Relaxed structures: HfCo

Films of HfCo with (110) faces were cut to different thicknesses. Each has the bulk's composition, and bare surfaces. The in-plane lattice was held at the bulk's, and all atoms relaxed.

HfCo (Pm-3m), spin-polarized, not the ground state, relaxed in PBEsol (GPAW):
{"group": "Pm-3m", "cell": {"a": 3.126}, "sites": [["Co", "1b", 0.5, 0.5, 0.5], ["Hf", "1a", 0, 0, 0]]}

The (110) surface of HfCo (Pm-3m), 6.6 Å film, spin-polarized, not the ground state, relaxed in PBEsol (GPAW):
6
Lattice="3.1257 0 0 0 4.4204 0 0 0 17.3916" pbc="T T F"
Hf 0 2.21 6.467
Co 1.563 0 6.719
Hf 0 0 8.696
Co 1.563 2.21 8.696
Co 1.563 0 10.672
Hf 0 2.21 10.924

The (110) surface of HfCo (Pm-3m), 8.8 Å film, spin-polarized, not the ground state, relaxed in PBEsol (GPAW):
8
Lattice="3.1257 0 0 0 4.4204 0 0 0 19.5873" pbc="T T F"
Hf 0 2.21 6.465
Co 1.563 0 6.747
Co 1.563 2.21 8.611
Hf 0 0 8.698
Hf 0 2.21 10.889
Co 1.563 0 10.977
Co 1.563 2.21 12.84
Hf 0 0 13.122

The (110) surface of HfCo (Pm-3m), 11.0 Å film, spin-polarized, not the ground state, relaxed in PBEsol (GPAW):
10
Lattice="3.1257 0 0 0 4.4204 0 0 0 21.7831" pbc="T T F"
Hf 0 2.21 6.466
Co 1.563 0 6.742
Co 1.563 2.21 8.644
Hf 0 0 8.693
Co 1.563 0 10.892
Hf 0 2.21 10.892
Hf 0 0 13.09
Co 1.563 2.21 13.139
Co 1.563 0 15.042
Hf 0 2.21 15.317

The (110) surface of HfCo (Pm-3m), 13.2 Å film, spin-polarized, not the ground state, relaxed in PBEsol (GPAW):
12
Lattice="3.1257 0 0 0 4.4204 0 0 0 23.9789" pbc="T T F"
Hf 0 2.21 6.446
Co 1.563 0 6.728
Co 1.563 2.21 8.625
Hf 0 0 8.679
Co 1.563 0 10.928
Hf 0 2.21 10.877
Hf 0 0 13.102
Co 1.563 2.21 13.051
Hf 0 2.21 15.3
Co 1.563 0 15.353
Co 1.563 2.21 17.251
Hf 0 0 17.533
